Relaxed structures: Bi2Sb2SeTe5

In a sheet of Bi2Sb2SeTe5, every Sb atom was replaced by Sc or As. Each began in the structure of Bi2Sb2SeTe5, and the atoms and the in-plane lattice relaxed within its symmetry.

A sheet of Bi2Sc2SeTe5, relaxed in PBEsol (GPAW):
10
Lattice="0 -7.3385 0 4.1513 0 0 0 0 20.4762" pbc="T T F"
Te 2.076 -6.003 6.724
Se 0 -2.67 6.857
Bi 2.076 -1.274 8.138
Sc 0 -4.891 8.378
Te 0 -7.229 10.245
Te 2.076 -3.787 10.197
Sc 2.076 -6.058 12.014
Bi 0 -2.429 12.358
Te 0 -5.041 13.724
Te 2.076 -0.981 13.888

A sheet of Bi2As2SeTe5, relaxed in PBEsol (GPAW):
10
Lattice="0 -7.2079 0 4.1226 0 0 0 0 20.2748" pbc="T T F"
Te 2.061 -5.818 6.541
Se 0 -2.583 6.714
As 0 -4.698 8.047
Bi 2.061 -1.248 8.266
Te 2.061 -3.787 10.056
Te 0 -7.036 10.193
Bi 0 -2.39 11.98
As 2.061 -6.068 12.201
Te 0 -4.965 13.723
Te 2.061 -1.05 13.791

A sheet of Bi2As2SeTe5, held on the lattice of Bi2Sb2SeTe5, relaxed in PBEsol (GPAW):
10
Lattice="0 -7.3552 0 4.246 0 0 0 0 20.4959" pbc="T T F"
Te 2.123 -5.896 6.742
Se 0 -2.646 6.89
As 0 -4.771 8.202
Bi 2.123 -1.28 8.388
Te 2.123 -3.834 10.177
Te 0 -7.212 10.271
Bi 0 -2.439 12.059
As 2.123 -6.208 12.24
Te 0 -5.11 13.721
Te 2.123 -1.057 13.814
